Relaxed structures: GeO2

A uniaxial stress strained GeO2 along [1-100]. Positive strain is tensile. The atoms and the rest of the lattice relaxed, so that the only stress is the imposed one.

GeO2 (P3221), relaxed in WC (SIESTA):
{"group": "P3_221", "cell": {"a": 4.907, "c": 5.721}, "sites": [["Ge", "3a", 0, 0.4464, "1/3"], ["O", "6c", 0.0691, 0.6851, 0.5862]]}

GeO2 (P3221), -1.5% uniaxial strain along [1-100], relaxed in PBEsol (VASP):
{"group": "C2", "cell": {"a": 8.509, "b": 5.01, "c": 5.705, "beta": 90.01}, "sites": [["Ge", "2a", 0, 0.452, 0], ["Ge", "4c", 0.2244, 0.775, 0.3348], ["O", "4c", 0.0414, 0.6492, 0.2475], ["O", "4c", 0.1553, 0.2443, 0.9143], ["O", "4c", 0.1941, 0.1055, 0.4244]]}

GeO2 (P3221), -1.5% uniaxial strain along [1-100], relaxed in WC (SIESTA):
{"group": "C2", "cell": {"a": 8.372, "b": 4.936, "c": 5.733, "beta": 90.21}, "sites": [["Ge", "2a", 0, 0.4473, 0], ["Ge", "4c", 0.2227, 0.7778, 0.335], ["O", "4c", 0.0318, 0.6487, 0.2545], ["O", "4c", 0.16, 0.2293, 0.921], ["O", "4c", 0.1882, 0.1205, 0.4164]]}

GeO2 (P3221), -0.75% uniaxial strain along [1-100], relaxed in PBEsol (VASP):
{"group": "C2", "cell": {"a": 8.574, "b": 4.998, "c": 5.698, "beta": 90.0}, "sites": [["Ge", "2a", 0, 0.4514, 0], ["Ge", "4c", 0.2249, 0.7748, 0.334], ["O", "4c", 0.0431, 0.6498, 0.2464], ["O", "4c", 0.1538, 0.2432, 0.9132], ["O", "4c", 0.1957, 0.1066, 0.4228]]}

GeO2 (P3221), -0.75% uniaxial strain along [1-100], relaxed in WC (SIESTA):
{"group": "C2", "cell": {"a": 8.435, "b": 4.922, "c": 5.725, "beta": 90.09}, "sites": [["Ge", "2a", 0, 0.4468, 0], ["Ge", "4c", 0.2228, 0.7773, 0.3342], ["O", "4c", 0.0331, 0.6496, 0.2539], ["O", "4c", 0.1588, 0.228, 0.9205], ["O", "4c", 0.19, 0.1217, 0.4152]]}

GeO2 (P3221), +0.75% uniaxial strain along [1-100], relaxed in PBEsol (VASP):
{"group": "C2", "cell": {"a": 8.704, "b": 4.976, "c": 5.684, "beta": 90.02}, "sites": [["Ge", "2a", 0, 0.5496, 0], ["Ge", "4c", 0.2259, 0.2257, 0.6674], ["O", "4c", 0.0465, 0.349, 0.7556], ["O", "4c", 0.1511, 0.759, 0.089], ["O", "4c", 0.1987, 0.8914, 0.5801]]}

GeO2 (P3221), +0.75% uniaxial strain along [1-100], relaxed in WC (SIESTA):
{"group": "C2", "cell": {"a": 8.563, "b": 4.888, "c": 5.714, "beta": 90.14}, "sites": [["Ge", "2a", 0, 0.5542, 0], ["Ge", "4c", 0.2234, 0.2237, 0.6675], ["O", "4c", 0.0358, 0.3484, 0.7479], ["O", "4c", 0.1561, 0.7752, 0.0812], ["O", "4c", 0.1941, 0.8756, 0.5878]]}

GeO2 (P3221), +1.5% uniaxial strain along [1-100], relaxed in PBEsol (VASP):
{"group": "C2", "cell": {"a": 8.769, "b": 4.962, "c": 5.678, "beta": 90.0}, "sites": [["Ge", "2a", 0, 0.5504, 0], ["Ge", "4c", 0.2265, 0.2258, 0.6682], ["O", "4c", 0.0483, 0.3484, 0.7569], ["O", "4c", 0.1495, 0.7608, 0.0905], ["O", "4c", 0.2005, 0.8898, 0.5822]]}

GeO2 (P3221), +1.5% uniaxial strain along [1-100], relaxed in PBE (GPAW):
{"group": "C2", "cell": {"a": 8.95, "b": 5.068, "c": 5.774, "beta": 90.01}, "sites": [["Ge", "2a", 0, 0.4531, 0], ["Ge", "4c", 0.2282, 0.7725, 0.3319], ["O", "4c", 0.0504, 0.653, 0.2421], ["O", "4c", 0.1477, 0.2419, 0.9084], ["O", "4c", 0.2008, 0.106, 0.4189]]}

GeO2 (P3221), +1.5% uniaxial strain along [1-100], relaxed in WC (SIESTA):
{"group": "C2", "cell": {"a": 8.627, "b": 4.872, "c": 5.709, "beta": 90.23}, "sites": [["Ge", "2a", 0, 0.5547, 0], ["Ge", "4c", 0.2237, 0.2242, 0.6684], ["O", "4c", 0.0373, 0.3475, 0.7488], ["O", "4c", 0.1548, 0.7769, 0.0821], ["O", "4c", 0.1961, 0.8741, 0.5894]]}

GeO2 (P3221), +1.5% uniaxial strain along [1-100], other dimensions held, relaxed in PBEsol (VASP):
{"group": "C2", "cell": {"a": 8.769, "b": 4.988, "c": 5.692, "beta": 90.0}, "sites": [["Ge", "2a", 0, 0.5488, 0], ["Ge", "4c", 0.2268, 0.2263, 0.6678], ["O", "4c", 0.0487, 0.3485, 0.7572], ["O", "4c", 0.1494, 0.7581, 0.0908], ["O", "4c", 0.2001, 0.8927, 0.5803]]}

GeO2 (P3221), +1.5% uniaxial strain along [1-100], other dimensions held, relaxed in WC (SIESTA):
{"group": "C2", "cell": {"a": 8.627, "b": 4.907, "c": 5.72, "beta": 90.0}, "sites": [["Ge", "2a", 0, 0.5534, 0], ["Ge", "4c", 0.2244, 0.2241, 0.6679], ["O", "4c", 0.0383, 0.3483, 0.749], ["O", "4c", 0.1547, 0.7737, 0.0825], ["O", "4c", 0.1954, 0.8772, 0.5881]]}
